Relaxed structures: Cr3Ge

One point defect at a time was put into Cr3Ge: Cr vacancy; Ge vacancy. The perfect cell has 32 atoms. Its lattice was held, and the atoms relaxed.

A neutral Cr vacancy in Cr3Ge (Pm-3n), 32-atom cell, spin-polarized, relaxed in PBEsol (Quantum ESPRESSO):
{"group": "I-4m2", "cell": {"a": 9.057, "c": 9.057}, "sites": [["Cr", "2a", 0, 0, 0], ["Cr", "2b", 0, 0, 0.5], ["Cr", "2d", 0, 0.5, 0.75], ["Cr", "4e", 0, 0, 0.2509], ["Cr", "4f", 0, 0.5, 0.004], ["Cr", "16j", 0.1246, 0.2483, 0.6225], ["Cr", "16j", 0.1253, 0.2476, 0.1217], ["Ge", "8i", 0, 0.2518, 0.8726], ["Ge", "8i", 0, 0.2596, 0.3674]]}

A neutral Ge vacancy in Cr3Ge (Pm-3n), 32-atom cell, relaxed in PBEsol (Quantum ESPRESSO):
{"group": "Im-3", "cell": {"a": 9.057}, "sites": [["Cr", "24g", 0, 0.1209, 0.2413], ["Cr", "24g", 0, 0.3751, 0.2494], ["Ge", "6b", 0, 0, 0.5], ["Ge", "8c", 0.25, 0.25, 0.25]]}
